Crystal record: Sc2BaSnO6 (R3)

Sc2BaSnO6 was derived from Sc2PbSnO6 (R3; itself made from BiFeO3 by substitution) by replacing Pb by Ba.

We optimised the atoms and lattice with plane-wave PBE in VASP, keeping the symmetry. We then ran the hybrid HSE06 (VASP) on the result. For comparison we relaxed it with the machine-learned potential MACE-MPA-0.

Computing times, on virtual CPUs of a shared server
Method | k-points | Work | Runs | Total CPU time
PBE (VASP) | 6×6×6 | 5 cells of 10 atoms, relaxed | 45 | 69 min
r2SCAN (VASP) | 6×6×6 | 5 cells of 10 atoms, fixed geometry | 18 | 2 h
HSE06 (VASP) | 3×3×3 | 2 cells of 10 atoms, fixed geometry | 2 | 74 min
MACE-MPA-0 | n/a | 5 cells of 10 atoms, relaxed, some with phonons and elastic constants | 246 | 5.2 min
This crystal was computed as one of a series. A total includes any relaxation, mostly from another method's geometry, and further runs for band edges, spin states, other properties or references, whose cells and meshes can differ.

The crystal is trigonal (R3). Its primitive cell in JSON:
{"lattice_angstrom": [[2.8203, 1.6283, 5.0003], [-2.8203, 1.6283, 5.0003], [0.0, -3.2566, 5.0003]], "species": ["O", "O", "O", "O", "O", "O", "Sc", "Sc", "Sn", "Ba"], "fractional": [[0.1122, 0.8005, 0.4659], [0.8005, 0.4659, 0.1122], [0.4659, 0.1122, 0.8005], [0.5106, 0.9278, 0.41], [0.9278, 0.41, 0.5106], [0.41, 0.5106, 0.9278], [0.2131, 0.2131, 0.2131], [0.7222, 0.7222, 0.7222], [0.5162, 0.5162, 0.5162], [0.9753, 0.9753, 0.9753]]}

At 0 K, MACE-MPA-0 finds no imaginary vibration in a supercell of 80 atoms.

Property | Method and value
Band gap (eV) | PBE gives 2.89, HSE06 gives 4.38
Formation energy (eV/atom) | PBE gives −2.787, MACE-MPA-0 gives −2.914
Volume per atom (Å³) | PBE gives 13.78, MACE-MPA-0 gives 13.93
Bulk modulus (GPa) | MACE-MPA-0 gives 125
Harmonic-mean electron mass (m_e) | PBE gives 0.544

In PBE the gap is indirect; the valence edge is mainly O p.